Relaxed structures: W2Rh2C

Biaxial strain was applied to W2Rh2C in the (0001) plane. Positive strain is tensile. Indices refer to the conventional cell of the ordered crystal (R-3m). The atoms and the rest of the lattice relaxed, so that the only stress is the imposed one.

W2Rh2C (R-3m), -0.75% biaxial strain in the (0001) plane, relaxed in PBEsol (VASP):
{"group": "R-3m", "cell": {"a": 2.821, "c": 27.69}, "sites": [["C", "3b", 0, 0, 0.5], ["Rh", "6c", 0, 0, 0.3746], ["W", "6c", 0, 0, 0.1174]]}

W2Rh2C (R-3m), -1.5% biaxial strain in the (0001) plane, relaxed in PBEsol (VASP):
{"group": "R-3m", "cell": {"a": 2.8, "c": 27.849}, "sites": [["C", "3b", 0, 0, 0.5], ["Rh", "6c", 0, 0, 0.3745], ["W", "6c", 0, 0, 0.1173]]}

W2Rh2C (R-3m), -2.25% biaxial strain in the (0001) plane, relaxed in PBEsol (VASP):
{"group": "R-3m", "cell": {"a": 2.779, "c": 27.998}, "sites": [["C", "3b", 0, 0, 0.5], ["Rh", "6c", 0, 0, 0.3745], ["W", "6c", 0, 0, 0.1172]]}

W2Rh2C (R-3m), -2.25% biaxial strain in the (0001) plane, other dimensions held, relaxed in PBEsol (VASP):
{"group": "R-3m", "cell": {"a": 2.779, "c": 27.524}, "sites": [["C", "3b", 0, 0, 0.5], ["Rh", "6c", 0, 0, 0.3741], ["W", "6c", 0, 0, 0.117]]}
